Relaxed structures: WMoSe4

Biaxial strain was applied to WMoSe4 in the (0001) plane. Positive strain is tensile. The atoms and the rest of the lattice relaxed, so that the only stress is the imposed one.

WMoSe4 (P-6m2), -0.8% biaxial strain in the (0001) plane, relaxed in rev-vdW-DF2 (VASP):
{"group": "P-6m2", "cell": {"a": 3.276, "c": 13.108}, "sites": [["Mo", "1b", 0, 0, 0.5], ["Se", "2g", 0, 0, 0.1295], ["Se", "2i", "2/3", "1/3", 0.3713], ["W", "1e", "2/3", "1/3", 0]]}

WMoSe4 (P-6m2), +0.8% biaxial strain in the (0001) plane, relaxed in rev-vdW-DF2 (VASP):
{"group": "P-6m2", "cell": {"a": 3.329, "c": 13.01}, "sites": [["Mo", "1b", 0, 0, 0.5], ["Se", "2g", 0, 0, 0.1289], ["Se", "2i", "2/3", "1/3", 0.3718], ["W", "1e", "2/3", "1/3", 0]]}

WMoSe4 (P-6m2), +1.6% biaxial strain in the (0001) plane, relaxed in rev-vdW-DF2 (VASP):
{"group": "P-6m2", "cell": {"a": 3.355, "c": 12.962}, "sites": [["Mo", "1b", 0, 0, 0.5], ["Se", "2g", 0, 0, 0.1287], ["Se", "2i", "2/3", "1/3", 0.372], ["W", "1e", "2/3", "1/3", 0]]}

WMoSe4 (P-6m2), +1.6% biaxial strain in the (0001) plane, other dimensions held, relaxed in rev-vdW-DF2 (VASP):
{"group": "P-6m2", "cell": {"a": 3.355, "c": 13.058}, "sites": [["Mo", "1b", 0, 0, 0.5], ["Se", "2g", 0, 0, 0.1278], ["Se", "2i", "2/3", "1/3", 0.3729], ["W", "1e", "2/3", "1/3", 0]]}
